Computed properties of LuYB8 (Pmc21)

LuYB8 was built from LuLaB8 (Pmc21; itself made from LaB4 by substitution) by replacing La by Y.

PBEsol: plane-wave DFT (VASP), gave the structure
MACE-MPA-0: machine-learned potential, relaxed for itself

Computing times, on virtual CPUs of a shared server
Method | k-points | One run
PBEsol (VASP) | 8×5×5 | 2.2 min on 8 CPUs
MACE-MPA-0 | n/a | under 1 s on 1 CPU
One run is the wall time to compute the 20-atom cell from scratch, at fixed geometry with those k-points, plus any analysis of its bands, orbitals and charges, which differs between methods.

The density of states is a broadened average over interpolated bands, and can be 20% or more from the value at the Fermi level itself.

The crystal is orthorhombic, Pmc21 (No. 26), with a = 3.964 Å, b = 7.024 Å, c = 7.024 Å. Its sites are B 2b (1/2, 0.424, 0.461), 2b (1/2, 0.071, 0.538), 2b (1/2, 0.209, 0.323), 2b (1/2, 0.714, 0.177), 4c (0.202, 0.247, 0.500), 2b (1/2, 0.164, 0.086), 2b (1/2, 0.663, 0.413); Y 2a (0, 0.433, 0.183); Lu 2a (0, 0.068, 0.818).

Property | PBEsol | MACE-MPA-0
Formation energy (eV/atom) | −0.601 | −0.584
Volume per atom (Å³) | 9.78 | 9.95
Bulk modulus (GPa) | n/a | 190
Density of states within 0.4 eV of E_F (states/eV per atom) | 0.11 | n/a

It has no band gap in PBEsol, and the states at the Fermi level are mainly B p, Y d and Lu d.

At 0 K, MACE-MPA-0 finds no imaginary vibration in a supercell of 40 atoms.